Crystal record: Y4Ni2Si3Ge (Cm)

This crystal was modelled from Y2NiSi2 (C2/m) by replacing 25% of the Si by Ge in an ordered pattern.

The geometry is from PBEsol (GPAW, 600 eV cutoff) under symmetry constraints. Single-point runs followed with the hybrid HSE06 (VASP). Values from the machine-learned potential PET-OMat-S follow a separate relaxation.

Computing times, on virtual CPUs of a shared AMD EPYC server
Method | k-points | One run
PBEsol (GPAW) | 8×8×4 | 14 min on 8 CPUs
r2SCAN (VASP) | 8×8×4 | not given
HSE06 (VASP) | 8×8×4 | not given
PET-OMat-S | n/a | under 1 s on 1 CPU
One run is the wall time to compute the 10-atom cell from scratch, at fixed geometry with those k-points, plus any analysis of its bands, orbitals and charges, which differs between methods. HSE06 (VASP) takes its exact exchange from every second k-point along each axis.

HSE06 tends to make a metal's bands too wide and its moments too large, so a GGA is often nearer to measurement. The spins were started parallel, and another order may lie lower. The k-mesh alone can make changes of about 3% in the density of states, so its trend here is hardly resolved. A review of the runs doubts the spin moment per atom from PBEsol (GPAW), as the run may have ended in a false, metastable or unconverged electronic or spin state.

Monoclinic, Cm (No. 8), with a = 10.195 Å, b = 4.152 Å, c = 9.971 Å, β = 118.1°
Ge 2a (0.6506, 0, 0.562)
Si 2a (0.3416, 0, 0.438), 2a (0.5100, 0, 0.881), 2a (0.4917, 0, 0.120)
Ni 2a (0.7250, 0, 0.347), 2a (0.2816, 0, 0.652)
Y 2a (0.9934, 0, 0.671), 2a (0.0047, 0, 0.329), 2a (0.8116, 0, 0.893), 2a (0.1899, 0, 0.108)

At 0 K, PET-OMat-S finds no imaginary vibration in a supercell of 40 atoms. Its PBEsol energy of mixing from Y2NiSi2 and Y2NiGe2 in the C2/m structure is +5 meV/atom.

Formation energy (eV/atom): PBEsol gives −0.892, PET-OMat-S gives −0.835
Spin moment per atom (μB): PBEsol gives 0.02, HSE06 gives 0.08
Volume per atom (Å³): PBEsol gives 18.61, PET-OMat-S gives 19.25
Bulk modulus (GPa): PET-OMat-S gives 95

It has no band gap in PBEsol, and the states at the Fermi level are mainly Y d and Ni d. It has none in HSE06 either. OFR2 in the program VASP has no result, as it failed a test of convergence.